Relaxed structures: LiPtGa2

In LiPtGa2, one Ga atom in 16 was replaced by Mg, Zn or Sn. All runs used one cell of 32 atoms, in which the atoms and the lattice relaxed.

Mg substituting for Ga in LiPtGa2 (Fm-3m), 1 in 16, relaxed in PBEsol (GPAW):
{"group": "F-43m", "cell": {"a": 12.227}, "sites": [["Ga", "4b", 0, 0, 0.5], ["Ga", "4c", 0.25, 0.25, 0.25], ["Ga", "4d", 0.25, 0.25, 0.75], ["Ga", "24f", 0, 0, 0.2474], ["Ga", "24g", 0.0004, 0.25, 0.75], ["Li", "16e", 0.1242, 0.1242, 0.6242], ["Li", "16e", 0.1279, 0.1279, 0.1279], ["Mg", "4a", 0, 0, 0], ["Pt", "16e", 0.1247, 0.1247, 0.3753], ["Pt", "16e", 0.1273, 0.1273, 0.8727]]}

Zn substituting for Ga in LiPtGa2 (Fm-3m), 1 in 16, relaxed in PBEsol (GPAW):
{"group": "F-43m", "cell": {"a": 12.196}, "sites": [["Ga", "4b", 0, 0, 0.5], ["Ga", "4c", 0.25, 0.25, 0.25], ["Ga", "4d", 0.25, 0.25, 0.75], ["Ga", "24f", 0, 0, 0.2478], ["Ga", "24g", 0.0003, 0.25, 0.25], ["Li", "16e", 0.1238, 0.1238, 0.1238], ["Li", "16e", 0.1245, 0.1245, 0.6245], ["Pt", "16e", 0.1247, 0.1247, 0.3753], ["Pt", "16e", 0.1261, 0.1261, 0.8739], ["Zn", "4a", 0, 0, 0]]}

Sn substituting for Ga in LiPtGa2 (Fm-3m), 1 in 16, relaxed in PBEsol (GPAW):
{"group": "F-43m", "cell": {"a": 12.269}, "sites": [["Ga", "4b", 0, 0, 0.5], ["Ga", "4c", 0.25, 0.25, 0.25], ["Ga", "4d", 0.25, 0.25, 0.75], ["Ga", "24f", 0, 0, 0.2533], ["Ga", "24g", 0.0004, 0.25, 0.75], ["Li", "16e", 0.1259, 0.1259, 0.6259], ["Li", "16e", 0.1289, 0.1289, 0.1289], ["Pt", "16e", 0.1261, 0.1261, 0.3739], ["Pt", "16e", 0.1281, 0.1281, 0.8719], ["Sn", "4a", 0, 0, 0]]}
